Computed properties of Co6Ag (C2/m)

This crystal was modelled from Co6Cu (C2/m; itself made from Co by substitution) by replacing Cu by Ag.

Method
VASP relaxed the cell in r2SCAN, with PBE PAW potentials (Co, Ag), a 500 eV cutoff, Gaussian smearing of 0.1 eV. That geometry also served for SOGGA11 (VASP). A copy was also relaxed with PBEsol (GPAW) and the machine-learned potential MACE-MPA-0.

Computing times, on virtual CPUs of a shared Intel Xeon server
Method | k-points | One run
r2SCAN (VASP) | 15×15×5 | not given
PBEsol (GPAW) | 15×15×5 | 9.1 min on 8 CPUs
SOGGA11 (VASP) | 15×15×5 | not given
MACE-MPA-0 | n/a | under 1 s on 1 CPU
PBEsol+DMFT (w2dynamics) | 14×14×4 | not given
One run is the wall time to compute the 7-atom cell from scratch, at fixed geometry with those k-points, plus any analysis of its bands, orbitals and charges, which differs between methods. DMFT's k-points and times are for primitive cells, which can have fewer atoms, and one run covers its bands and all the iterations of its loop.

r2SCAN tends to overstate a metal's moments. SOGGA11 is a GGA of the Minnesota family, which keeps the gradient expansion to second order and was otherwise fitted to molecules. The density of states is a broadened average over interpolated bands, and can be 20% or more from the value at the Fermi level itself. The spins were started parallel, and another order may lie lower.

Structure
The crystal is monoclinic (C2/m). Its primitive cell in POSCAR format:
Co6Ag
1.0
4.211 -1.279 0.0264
4.211 1.279 0.0264
-0.719 0 7.665
Co Ag
6 1
Direct
0.7807 0.7807 0.6651
0.0703 0.0703 0.8038
0.3561 0.3561 0.9321
0.6439 0.6439 0.0679
0.9297 0.9297 0.1962
0.2193 0.2193 0.3349
0.5 0.5 0.5

Properties
Property | r2SCAN | PBEsol | MACE-MPA-0 | SOGGA11
Formation energy (eV/atom) | 0.165 | 0.188 | 0.195 | n/a
Spin moment per atom (μB) | 1.58 | 1.40 | n/a | 1.39
Volume per atom (Å³) | 11.80 | 11.40 | 12.03 | n/a
Bulk modulus (GPa) | n/a | n/a | 163 | n/a
Density of states at E_F (states/eV per atom) | 0.73 | 1.06 | n/a | 1.18

It has no band gap in r2SCAN, and the states at the Fermi level are mainly Co d. Dynamical mean-field theory (PBEsol+DMFT in w2dynamics; U = 7.3 eV and J = 0.88 eV on Co d) describes the paramagnet at 600 K. Such results depend on U and J. The paramagnet is a metal whose quasiparticles are damped, so its mass enhancement is rough. It has a mass enhancement of 2.8 and unscreened d moments of up to 1.1 μB.

Stability
At 0 K, MACE-MPA-0 finds no imaginary vibration in a supercell of 28 atoms. In r2SCAN it is unstable against its elements.